Relaxed structures: GeBi2Te4

In GeBi2Te4, one Ge atom in 4 was replaced by Al, Ga or Sb. All runs used one cell of 28 atoms, in which the atoms and the lattice relaxed.

Al substituting for Ge in GeBi2Te4 (R-3m), 1 in 4, relaxed in rev-vdW-DF2 (VASP):
{"group": "R-3m", "cell": {"a": 8.705, "c": 41.338}, "sites": [["Al", "3a", 0, 0, 0], ["Bi", "6c", 0, 0, 0.4232], ["Bi", "18h", 0.0004, 0.5002, 0.5759], ["Ge", "9e", 0, 0.5, 0], ["Te", "6c", 0, 0, 0.1339], ["Te", "6c", 0, 0, 0.2931], ["Te", "18h", 0.0009, 0.5004, 0.1331], ["Te", "18h", 0.0079, 0.5039, 0.7058]]}

Ga substituting for Ge in GeBi2Te4 (R-3m), 1 in 4, relaxed in rev-vdW-DF2 (VASP):
{"group": "R-3m", "cell": {"a": 8.713, "c": 41.278}, "sites": [["Bi", "6c", 0, 0, 0.4231], ["Bi", "18h", 0.0005, 0.5002, 0.4245], ["Ga", "3a", 0, 0, 0], ["Ge", "9e", 0, 0.5, 0], ["Te", "6c", 0, 0, 0.1341], ["Te", "6c", 0, 0, 0.293], ["Te", "18h", 0.0004, 0.5002, 0.8662], ["Te", "18h", 0.0006, 0.5003, 0.2931]]}

Sb substituting for Ge in GeBi2Te4 (R-3m), 1 in 4, relaxed in rev-vdW-DF2 (VASP):
{"group": "R-3m", "cell": {"a": 8.815, "c": 41.025}, "sites": [["Bi", "6c", 0, 0, 0.4269], ["Bi", "18h", 0.0012, 0.5006, 0.4241], ["Ge", "9e", 0, 0.5, 0], ["Sb", "3a", 0, 0, 0], ["Te", "6c", 0, 0, 0.133], ["Te", "6c", 0, 0, 0.2931], ["Te", "18h", 0.0045, 0.5022, 0.866], ["Te", "18h", 0.0082, 0.5041, 0.2923]]}
